Relaxed structures: Ti3Ta5C4

In Ti3Ta5C4, every Ta atom was replaced by V, Nb or Hf. Each began in the structure of Ti3Ta5C4, and the atoms and the lattice relaxed within its symmetry.

Ti3Ta5C4 (P3m1), relaxed in PBE (VASP):
{"group": "P3m1", "cell": {"a": 3.077, "c": 19.801}, "sites": [["C", "1a", 0, 0, 0.5653], ["C", "1a", 0, 0, 0.9377], ["C", "1c", "2/3", "1/3", 0.0676], ["C", "1c", "2/3", "1/3", 0.4296], ["Ta", "1b", "1/3", "2/3", 0.2486], ["Ta", "1b", "1/3", "2/3", 0.4975], ["Ta", "1b", "1/3", "2/3", 0.7519], ["Ta", "1c", "2/3", "1/3", 0.6273], ["Ta", "1c", "2/3", "1/3", 0.8759], ["Ti", "1a", 0, 0, 0.1242], ["Ti", "1a", 0, 0, 0.3719], ["Ti", "1b", "1/3", "2/3", 0.0025]]}

Ti3V5C4 (P3m1), held on the lattice of Ti3Ta5C4, spin-polarized, relaxed in PBE (VASP):
{"group": "P3m1", "cell": {"a": 3.077, "c": 19.801}, "sites": [["C", "1a", 0, 0, 0.5715], ["C", "1a", 0, 0, 0.9235], ["C", "1c", "2/3", "1/3", 0.0605], ["C", "1c", "2/3", "1/3", 0.4447], ["Ti", "1a", 0, 0, 0.1174], ["Ti", "1a", 0, 0, 0.3868], ["Ti", "1b", "1/3", "2/3", 0.9927], ["V", "1b", "1/3", "2/3", 0.2548], ["V", "1b", "1/3", "2/3", 0.5071], ["V", "1b", "1/3", "2/3", 0.7477], ["V", "1c", "2/3", "1/3", 0.622], ["V", "1c", "2/3", "1/3", 0.8714]]}
